Relaxed structures: Zr2TiRh3

A uniaxial stress strained Zr2TiRh3 along [001]. Positive strain is tensile. Indices refer to the conventional cell of the ordered crystal (Immm). The atoms and the rest of the lattice relaxed, so that the only stress is the imposed one.

Zr2TiRh3 (Immm), relaxed in PBEsol (GPAW):
{"group": "Immm", "cell": {"a": 3.165, "b": 4.32, "c": 14.619}, "sites": [["Rh", "2d", 0, 0.5, 0], ["Rh", "4i", 0, 0, 0.1391], ["Ti", "2b", 0, 0.5, 0.5], ["Zr", "4i", 0, 0, 0.3269]]}

Zr2TiRh3 (Immm), +1.5% uniaxial strain along [001], relaxed in r2SCAN (VASP):
{"group": "Immm", "cell": {"a": 3.177, "b": 4.314, "c": 14.973}, "sites": [["Rh", "2d", 0, 0.5, 0], ["Rh", "4i", 0, 0, 0.1384], ["Ti", "2b", 0, 0.5, 0.5], ["Zr", "4i", 0, 0, 0.3269]]}

Zr2TiRh3 (Immm), +1.5% uniaxial strain along [001], relaxed in PBEsol (GPAW):
{"group": "Immm", "cell": {"a": 3.156, "b": 4.292, "c": 14.84}, "sites": [["Rh", "2d", 0, 0.5, 0], ["Rh", "4i", 0, 0, 0.1388], ["Ti", "2b", 0, 0.5, 0.5], ["Zr", "4i", 0, 0, 0.3266]]}

Zr2TiRh3 (Immm), +3% uniaxial strain along [001], relaxed in r2SCAN (VASP):
{"group": "Immm", "cell": {"a": 3.172, "b": 4.282, "c": 15.194}, "sites": [["Rh", "2d", 0, 0.5, 0], ["Rh", "4i", 0, 0, 0.138], ["Ti", "2b", 0, 0.5, 0.5], ["Zr", "4i", 0, 0, 0.3268]]}

Zr2TiRh3 (Immm), +3% uniaxial strain along [001], relaxed in PBEsol (GPAW):
{"group": "Immm", "cell": {"a": 3.15, "b": 4.263, "c": 15.059}, "sites": [["Rh", "2d", 0, 0.5, 0], ["Rh", "4i", 0, 0, 0.1384], ["Ti", "2b", 0, 0.5, 0.5], ["Zr", "4i", 0, 0, 0.3264]]}

Zr2TiRh3 (Immm), +4.5% uniaxial strain along [001], relaxed in r2SCAN (VASP):
{"group": "Immm", "cell": {"a": 3.17, "b": 4.251, "c": 15.415}, "sites": [["Rh", "2d", 0, 0.5, 0], ["Rh", "4i", 0, 0, 0.1375], ["Ti", "2b", 0, 0.5, 0.5], ["Zr", "4i", 0, 0, 0.3267]]}

Zr2TiRh3 (Immm), +4.5% uniaxial strain along [001], relaxed in PBEsol (GPAW):
{"group": "Immm", "cell": {"a": 3.146, "b": 4.235, "c": 15.279}, "sites": [["Rh", "2d", 0, 0.5, 0], ["Rh", "4i", 0, 0, 0.1379], ["Ti", "2b", 0, 0.5, 0.5], ["Zr", "4i", 0, 0, 0.3262]]}

Zr2TiRh3 (Immm), +4.5% uniaxial strain along [001], other dimensions held, relaxed in r2SCAN (VASP):
{"group": "Immm", "cell": {"a": 3.184, "b": 4.344, "c": 15.415}, "sites": [["Rh", "2d", 0, 0.5, 0], ["Rh", "4i", 0, 0, 0.1374], ["Ti", "2b", 0, 0.5, 0.5], ["Zr", "4i", 0, 0, 0.3276]]}

Zr2TiRh3 (Immm), +4.5% uniaxial strain along [001], other dimensions held, relaxed in PBEsol (GPAW):
{"group": "Immm", "cell": {"a": 3.164, "b": 4.321, "c": 15.279}, "sites": [["Rh", "2d", 0, 0.5, 0], ["Rh", "4i", 0, 0, 0.1378], ["Ti", "2b", 0, 0.5, 0.5], ["Zr", "4i", 0, 0, 0.3271]]}
